Computed properties of In4Ga4Al4P11N (Fmm2)

In4Ga4Al4P11N was modelled from InGaAlN3 (Pmm2; itself made from GaN by substitution) by replacing 91.7% of the N by P in an ordered pattern.

VASP relaxed the cell in r2SCAN, with PBE PAW potentials (N, Al, P, Ga_d, In_d), a 520 eV cutoff, Gaussian smearing of 0.1 eV. A copy was also relaxed with PBEsol (VASP) and the machine-learned potential PET-OMat-S.

Computing times, on virtual CPUs of a shared AMD EPYC server
Method | k-points | One run
r2SCAN (VASP) | 6×6×6 | 14 min on 16 CPUs
PBEsol (VASP) | 6×6×6 | 6.8 min on 16 CPUs
PET-OMat-S | n/a | under 1 s on 1 CPU
One run is the wall time to compute the 24-atom cell from scratch, at fixed geometry with those k-points, plus any analysis of its bands, orbitals and charges, which differs between methods.

The formation energy's elemental references include orthorhombic P.

Band gap (eV): r2SCAN gives 1.13, PBEsol gives 0.76
Formation energy (eV/atom): r2SCAN gives −0.505, PBEsol gives −0.368, PET-OMat-S gives −0.392
Volume per atom (Å³): r2SCAN gives 20.96, PBEsol gives 20.80, PET-OMat-S gives 21.49
Bulk modulus (GPa): PET-OMat-S gives 75

In r2SCAN the gap is indirect; the valence edge is mainly P p.

At 0 K, PET-OMat-S finds no imaginary vibration at the zone centre. Its r2SCAN energy of mixing from InGaAlN3 and InGaAlP3 in the Pmm2 structure is +43 meV/atom.

The crystal is orthorhombic, Fmm2 (No. 42), with a = 7.785 Å, b = 7.811 Å, c = 33.085 Å. Its sites are P 8b (1/4, 1/4, 0.2159), 4a (0, 0, 0.6366), 4a (0, 0, 0.1330), 8b (1/4, 1/4, 0.0387), 4a (0, 0, 0.4601), 4a (0, 0, 0.9560), 8b (1/4, 1/4, 0.3620), 4a (0, 0, 0.2914); N 4a (0, 0, 0.7914); Al 8d (0.255, 0, 0.4983), 8d (0.284, 0, 0.3223); Ga 8c (0, 0.273, 0.2566), 8d (0.242, 0, 0.1752); In 8c (0, 0.255, 0.0868), 8c (0, 0.240, 0.4099).